Crystal record: Ba3VAlO6 (C2/c)

The starting structure is that of Sr3InNiO6 (R-3c), with Ni replaced by V, In replaced by Al, and Sr replaced by Ba.

VASP relaxed the atoms and the lattice in PBE+U, with PBE PAW potentials (O, Al, V_pv, Ba_sv_GW), a 520 eV cutoff, Gaussian smearing of 0.05 eV, U = 3.25 eV on V d and 3×3×3 k-points along the computed cell's own vectors. r2SCAN was run once at that geometry, with no U, from the same starting spins. The spins are collinear and spin–orbit coupling is left out, so no moment has an orbital part. An atom's moment is the part within a sphere round it, so the atoms' moments needn't add up to the cell's. In a test, such moments on V to Ni lay typically 0.2 to 0.4 μB from measured ordered moments. In a test, a search of spin orders like the one below ended with antiparallel spins for three in four known antiferromagnets, and with parallel ones for seven in eight ferromagnets.

Computing times, on virtual CPUs of a shared Intel Xeon server
Method | k-points | Work | Runs | Total CPU time
PBE+U (VASP) | 3×3×3 | 1 cell of 22 atoms, relaxed | 32 | 13 h
r2SCAN (VASP) | 3×3×3 | 1 cell of 22 atoms, fixed geometry | 1 | 62 min
A total includes any relaxation, mostly from another method's geometry, and further runs for band edges, spin states, other properties or references, whose cells and meshes can differ.

The PBE+U formation energy is against the pure elements, each relaxed by the same method but with no U on V. It includes the fitted corrections of Wang et al. (2021) that the Materials Project uses: −0.687 eV for each O and −1.700 eV for each V. In a test on known compounds, such values lay typically 0.05 eV per atom from measured enthalpies, and over 0.18 in one case of ten. It doesn't show whether the crystal is stable against other compounds.

The crystal is monoclinic, C2/c (No. 15), with a = 8.745 Å, b = 10.302 Å, c = 7.766 Å, β = 94.9°. These and the sites are of the conventional cell, and the computed one has 22 atoms.

Element | Site | Position | Spin moment in PBE+U (μB) | Spin moment in r2SCAN (μB)
O | 8f | 0.3201, 0.3185, 0.2654 | −0.01 | 0.00
O | 8f | 0.4283, 0.1202, 0.0804 | 0.00 | 0.00
O | 8f | 0.0911, 0.1370, 0.0893 | −0.01 | 0.00
Al | 4e | 0, 0.7310, 1/4 | 0.00 | 0.00
V | 4c | 1/4, 1/4, 0 | 1.86 | 1.80
Ba | 8f | 0.1812, 0.0626, 0.4048 | 0.00 | 0.00
Ba | 4e | 0, 0.3763, 1/4 | 0.00 | 0.00

Net spin moment of the 22-atom cell: PBE+U gives 4.00 μB, r2SCAN gives 4.00 μB
Formation energy: PBE+U gives −2.992 eV/atom
Volume: PBE+U gives 15.84 Å³ per atom

In PBE+U the state given has parallel spins, and a gap at the computed k-points. Its spins started with sizes of 3 μB on V. The crystal was first relaxed from a start with parallel spins, and one other pattern of signs was then tried at that geometry. The first state was taken further. The other had antiparallel spins that cancel, and lay 75 meV per atom of V above it. An order that wasn't tried may lie lower. While the symmetry was kept, the lowest of these states had partly filled d levels and no gap. So it was relaxed again with no symmetry, which lets the d orbitals fill otherwise. That lowered it by 98 meV per atom, and gave the structure and values here. The orders weren't compared again. Any distortions of under 0.02 Å were then averaged out. The crystal started in the space group R-3c and ended in C2/c. That change may belong to this one state at 0 K, and need not be seen in a sample.